Relaxed structures: Hf3ZrN4

One point defect at a time was put into Hf3ZrN4: Zr vacancy; Zr-on-Hf antisite. The perfect cell has 32 atoms. Its lattice was held, and the atoms relaxed.

A neutral Zr vacancy in Hf3ZrN4 (Pm-3m), 32-atom cell, relaxed in PBE (Quantum ESPRESSO):
{"group": "Im-3m", "cell": {"a": 9.113}, "sites": [["Hf", "24h", 0, 0.2458, 0.2458], ["N", "8c", 0.25, 0.25, 0.25], ["N", "12d", 0, 0.25, 0.5], ["N", "12e", 0, 0, 0.2538], ["Zr", "6b", 0, 0, 0.5]]}

A neutral Zr-on-Hf antisite in Hf3ZrN4 (Pm-3m), 32-atom cell, relaxed in PBE (Quantum ESPRESSO):
{"group": "I4/mmm", "cell": {"a": 9.113, "c": 9.113}, "sites": [["Hf", "2b", 0, 0, 0.5], ["Hf", "4c", 0, 0.5, 0], ["Hf", "16n", 0, 0.2492, 0.2491], ["N", "4d", 0, 0.5, 0.25], ["N", "4e", 0, 0, 0.254], ["N", "8f", 0.25, 0.25, 0.25], ["N", "8i", 0, 0.2541, 0], ["N", "8j", 0, 0.25, 0.5], ["Zr", "2a", 0, 0, 0], ["Zr", "8h", 0.2491, 0.2491, 0]]}
